Hf4CN (P2/c)

This crystal was built from Ti4CN (P2/c; itself made from Ti2N by substitution) by replacing Ti by Hf.

Method
PBE: plane-wave DFT (VASP), gave the structure
SevenNet-0: machine-learned potential, relaxed for itself
LAK: meta-GGA DFT (VASP), at the PBE geometry

Computing times, on virtual CPUs of a shared server
Method | k-points | One run
PBE (VASP) | 7×6×7 | 3.1 min on 8 CPUs
LAK (VASP) | 7×6×7 | 6.7 min on 12 CPUs
SevenNet-0 | n/a | under 1 s on 1 CPU
One run is the wall time to compute the 12-atom cell from scratch, at fixed geometry with those k-points, plus any analysis of its bands, orbitals and charges, which differs between methods.

The density of states is a broadened average over interpolated bands, and can be 20% or more from the value at the Fermi level itself. The formation energy's elemental references include diamond-cubic C.

Properties
Property | PBE | SevenNet-0 | LAK
Formation energy (eV/atom) | −0.958 | −0.988 | n/a
Volume per atom (Å³) | 16.14 | 16.41 | n/a
Bulk modulus (GPa) | n/a | 162 | n/a
Density of states within 0.4 eV of E_F (states/eV per atom) | 0.45 | n/a | 0.37

It has no band gap in PBE, and the states at the Fermi level are mainly Hf d.

Stability
At 0 K, SevenNet-0 finds no imaginary vibration at the zone centre.

Structure
data_Hf4CN
_symmetry_space_group_name_H-M 'P2/c'
_symmetry_Int_Tables_number 13
_cell_length_a 5.72
_cell_length_b 6.391
_cell_length_c 5.72
_cell_angle_alpha 90
_cell_angle_beta 112.17
_cell_angle_gamma 90
loop_
_atom_site_label
_atom_site_fract_x
_atom_site_fract_y
_atom_site_fract_z
C1 0.5 0.3737 0.25
N1 0 0.1242 0.25
Hf1 0.7368 0.3744 0.013
Hf2 0.2354 0.1245 0.0154